Relaxed structures: GaAl2As3

Biaxial strain was applied to GaAl2As3 in the (001) plane. Positive strain is tensile. The atoms and the rest of the lattice relaxed, so that the only stress is the imposed one.

GaAl2As3 (Imm2), +1% biaxial strain in the (001) plane, relaxed in PBEsol (GPAW):
{"group": "Imm2", "cell": {"a": 4.064, "b": 12.185, "c": 5.626}, "sites": [["Al", "4d", 0, 0.3332, 0.9998], ["As", "2b", 0, 0.5, 0.2487], ["As", "4d", 0, 0.1669, 0.2508], ["Ga", "2a", 0, 0, 0]]}

GaAl2As3 (Imm2), +2% biaxial strain in the (001) plane, relaxed in PBEsol (GPAW):
{"group": "Imm2", "cell": {"a": 4.104, "b": 12.306, "c": 5.568}, "sites": [["Al", "4d", 0, 0.3332, 0.0001], ["As", "2b", 0, 0.5, 0.7516], ["As", "4d", 0, 0.1668, 0.749], ["Ga", "2a", 0, 0, 0.0001]]}

GaAl2As3 (Imm2), +3% biaxial strain in the (001) plane, relaxed in PBEsol (GPAW):
{"group": "Imm2", "cell": {"a": 4.144, "b": 12.427, "c": 5.508}, "sites": [["Al", "4d", 0, 0.3331, 0.9999], ["As", "2b", 0, 0.5, 0.248], ["As", "4d", 0, 0.1668, 0.2512], ["Ga", "2a", 0, 0, 0.9998]]}

GaAl2As3 (Imm2), +3% biaxial strain in the (001) plane, other dimensions held, relaxed in PBEsol (GPAW):
{"group": "Imm2", "cell": {"a": 4.144, "b": 12.427, "c": 5.683}, "sites": [["Al", "4d", 0, 0.3332, 0.9998], ["As", "2b", 0, 0.5, 0.2486], ["As", "4d", 0, 0.1669, 0.2509], ["Ga", "2a", 0, 0, 0]]}
